Relaxed structures: HfZr4C4N

In HfZr4C4N, every N atom was replaced by O, P or As. Each began in the structure of HfZr4C4N, and the atoms and the lattice relaxed within its symmetry.

HfZr4C4N (I4/mmm), relaxed in PBEsol (VASP):
{"group": "I4/mmm", "cell": {"a": 3.275, "c": 23.248}, "sites": [["C", "4e", 0, 0, 0.0971], ["C", "4e", 0, 0, 0.3008], ["Hf", "2a", 0, 0, 0], ["N", "2b", 0, 0, 0.5], ["Zr", "4e", 0, 0, 0.2002], ["Zr", "4e", 0, 0, 0.3998]]}

HfZr4C4N (I4/mmm), relaxed in N12 (VASP):
{"group": "I4/mmm", "cell": {"a": 3.256, "c": 23.101}, "sites": [["C", "4e", 0, 0, 0.0971], ["C", "4e", 0, 0, 0.3008], ["Hf", "2a", 0, 0, 0], ["N", "2b", 0, 0, 0.5], ["Zr", "4e", 0, 0, 0.2001], ["Zr", "4e", 0, 0, 0.3999]]}

HfZr4C4O (I4/mmm), relaxed in PBEsol (VASP):
{"group": "I4/mmm", "cell": {"a": 3.279, "c": 23.238}, "sites": [["C", "4e", 0, 0, 0.0961], ["C", "4e", 0, 0, 0.3009], ["Hf", "2a", 0, 0, 0], ["O", "2b", 0, 0, 0.5], ["Zr", "4e", 0, 0, 0.2008], ["Zr", "4e", 0, 0, 0.3974]]}

HfZr4C4O (I4/mmm), relaxed in N12 (VASP):
{"group": "I4/mmm", "cell": {"a": 3.261, "c": 23.079}, "sites": [["C", "4e", 0, 0, 0.0962], ["C", "4e", 0, 0, 0.3009], ["Hf", "2a", 0, 0, 0], ["O", "2b", 0, 0, 0.5], ["Zr", "4e", 0, 0, 0.2007], ["Zr", "4e", 0, 0, 0.3976]]}

HfZr4C4P (I4/mmm), relaxed in PBEsol (VASP):
{"group": "I4/mmm", "cell": {"a": 3.397, "c": 23.79}, "sites": [["C", "4e", 0, 0, 0.1017], ["C", "4e", 0, 0, 0.2983], ["Hf", "2a", 0, 0, 0], ["P", "2b", 0, 0, 0.5], ["Zr", "4e", 0, 0, 0.2016], ["Zr", "4e", 0, 0, 0.3923]]}

HfZr4C4P (I4/mmm), relaxed in N12 (VASP):
{"group": "I4/mmm", "cell": {"a": 3.373, "c": 23.601}, "sites": [["C", "4e", 0, 0, 0.1014], ["C", "4e", 0, 0, 0.2983], ["Hf", "2a", 0, 0, 0], ["P", "2b", 0, 0, 0.5], ["Zr", "4e", 0, 0, 0.2015], ["Zr", "4e", 0, 0, 0.3928]]}

HfZr4C4As (I4/mmm), unstable to distortion according to a learned potential, relaxed in PBEsol (VASP):
{"group": "I4/mmm", "cell": {"a": 3.434, "c": 23.934}, "sites": [["As", "2b", 0, 0, 0.5], ["C", "4e", 0, 0, 0.1026], ["C", "4e", 0, 0, 0.2978], ["Hf", "2a", 0, 0, 0], ["Zr", "4e", 0, 0, 0.202], ["Zr", "4e", 0, 0, 0.3901]]}

HfZr4C4As (I4/mmm), unstable to distortion according to a learned potential, relaxed in N12 (VASP):
{"group": "I4/mmm", "cell": {"a": 3.408, "c": 23.757}, "sites": [["As", "2b", 0, 0, 0.5], ["C", "4e", 0, 0, 0.1021], ["C", "4e", 0, 0, 0.2978], ["Hf", "2a", 0, 0, 0], ["Zr", "4e", 0, 0, 0.2018], ["Zr", "4e", 0, 0, 0.3906]]}
